Relaxed structures: Al8C3Sn3

Hydrostatic pressure was applied to Al8C3Sn3. The atoms and the lattice relaxed at each pressure.

Al8C3Sn3 (C2/m), unstable to distortion according to a learned potential, relaxed in PBE (SIESTA):
{"group": "C2/m", "cell": {"a": 22.318, "b": 3.294, "c": 7.196, "beta": 107.48}, "sites": [["Al", "4i", 0.0407, 0.5, 0.9042], ["Al", "4i", 0.0929, 0, 0.2575], ["Al", "4i", 0.2021, 0.5, 0.5038], ["Al", "4i", 0.2139, 0, 0.1051], ["C", "2a", 0, 0, 0], ["C", "4i", 0.1915, 0, 0.3512], ["Sn", "2d", 0, 0.5, 0.5], ["Sn", "4i", 0.1486, 0.5, 0.7986]]}

Al8C3Sn3 (C2/m), at 2.5 GPa, relaxed in PBEsol (VASP):
{"group": "C2/m", "cell": {"a": 21.59, "b": 3.232, "c": 7.052, "beta": 107.24}, "sites": [["Al", "4i", 0.0414, 0.5, 0.9056], ["Al", "4i", 0.0917, 0, 0.2638], ["Al", "4i", 0.202, 0.5, 0.5013], ["Al", "4i", 0.2133, 0, 0.0973], ["C", "2a", 0, 0, 0], ["C", "4i", 0.1922, 0, 0.3464], ["Sn", "2d", 0, 0.5, 0.5], ["Sn", "4i", 0.1463, 0.5, 0.7884]]}

Al8C3Sn3 (C2/m), at 2.5 GPa, relaxed in PBE (SIESTA):
{"group": "C2/m", "cell": {"a": 21.957, "b": 3.268, "c": 7.109, "beta": 107.01}, "sites": [["Al", "4i", 0.0415, 0.5, 0.9056], ["Al", "4i", 0.0921, 0, 0.2615], ["Al", "4i", 0.2018, 0.5, 0.5002], ["Al", "4i", 0.214, 0, 0.0976], ["C", "2a", 0, 0, 0], ["C", "4i", 0.1922, 0, 0.3462], ["Sn", "2d", 0, 0.5, 0.5], ["Sn", "4i", 0.147, 0.5, 0.7909]]}

Al8C3Sn3 (C2/m), at 5 GPa, relaxed in PBEsol (VASP):
{"group": "C2/m", "cell": {"a": 21.369, "b": 3.207, "c": 6.999, "beta": 107.42}, "sites": [["Al", "4i", 0.0426, 0.5, 0.909], ["Al", "4i", 0.091, 0, 0.2664], ["Al", "4i", 0.202, 0.5, 0.5008], ["Al", "4i", 0.2131, 0, 0.0951], ["C", "2a", 0, 0, 0], ["C", "4i", 0.192, 0, 0.3446], ["Sn", "2d", 0, 0.5, 0.5], ["Sn", "4i", 0.1456, 0.5, 0.7843]]}

Al8C3Sn3 (C2/m), at 5 GPa, relaxed in PBE (SIESTA):
{"group": "C2/m", "cell": {"a": 21.696, "b": 3.242, "c": 7.051, "beta": 107.15}, "sites": [["Al", "4i", 0.0426, 0.5, 0.9085], ["Al", "4i", 0.0914, 0, 0.264], ["Al", "4i", 0.2017, 0.5, 0.4992], ["Al", "4i", 0.2138, 0, 0.0946], ["C", "2a", 0, 0, 0], ["C", "4i", 0.1922, 0, 0.344], ["Sn", "2d", 0, 0.5, 0.5], ["Sn", "4i", 0.1461, 0.5, 0.7862]]}

Al8C3Sn3 (C2/m), at 7.5 GPa, relaxed in PBEsol (VASP):
{"group": "C2/m", "cell": {"a": 21.173, "b": 3.184, "c": 6.953, "beta": 107.62}, "sites": [["Al", "4i", 0.0438, 0.5, 0.9129], ["Al", "4i", 0.0902, 0, 0.2695], ["Al", "4i", 0.202, 0.5, 0.5005], ["Al", "4i", 0.2128, 0, 0.0934], ["C", "2a", 0, 0, 0], ["C", "4i", 0.1918, 0, 0.3431], ["Sn", "2d", 0, 0.5, 0.5], ["Sn", "4i", 0.145, 0.5, 0.7808]]}

Al8C3Sn3 (C2/m), at 7.5 GPa, relaxed in PBE (SIESTA):
{"group": "C2/m", "cell": {"a": 21.474, "b": 3.219, "c": 7.0, "beta": 107.33}, "sites": [["Al", "4i", 0.0438, 0.5, 0.9124], ["Al", "4i", 0.0906, 0, 0.267], ["Al", "4i", 0.2018, 0.5, 0.4985], ["Al", "4i", 0.2135, 0, 0.0923], ["C", "2a", 0, 0, 0], ["C", "4i", 0.1921, 0, 0.3422], ["Sn", "2d", 0, 0.5, 0.5], ["Sn", "4i", 0.1454, 0.5, 0.7821]]}
